Relaxed structures: TaWS4

The amount of Cl in TaWS4 was varied, by putting it in place of one S atom (next to 3 Ta) in cells of 24 and 6 atoms. In each cell the atoms and the lattice relaxed.

Cl substituting for S (next to 3 Ta) in TaWS4 (P-6m2), 6.25% Cl, relaxed in PBE+D3(BJ) (VASP):
{"group": "P3m1", "cell": {"a": 6.447, "c": 12.1}, "sites": [["Cl", "1b", "1/3", "2/3", 0.3673], ["S", "1a", 0, 0, 0.1272], ["S", "1a", 0, 0, 0.871], ["S", "1b", "1/3", "2/3", 0.6256], ["S", "3d", 0.0003, 0.5002, 0.871], ["S", "3d", 0.3313, 0.1656, 0.3686], ["S", "3d", 0.3326, 0.1663, 0.6346], ["S", "3d", 0.5002, 0.0005, 0.127], ["Ta", "1a", 0, 0, 0.502], ["Ta", "3d", 0.5074, 0.0147, 0.5022], ["W", "1b", "1/3", "2/3", 0.9992], ["W", "3d", 0.3332, 0.1666, 0.999]]}

Cl substituting for S (next to 3 Ta) in TaWS4 (P-6m2), 25% Cl, relaxed in PBE+D3(BJ) (VASP):
6
Lattice="3.1909 0 0 -1.5955 2.7634 0 0 0 12.2984" pbc="T T T"
S 0 1.842 1.53
Cl 0 0 4.508
Ta 0 1.842 6.221
S 0 0 7.811
S 0 1.842 10.705
W 0 0 12.269
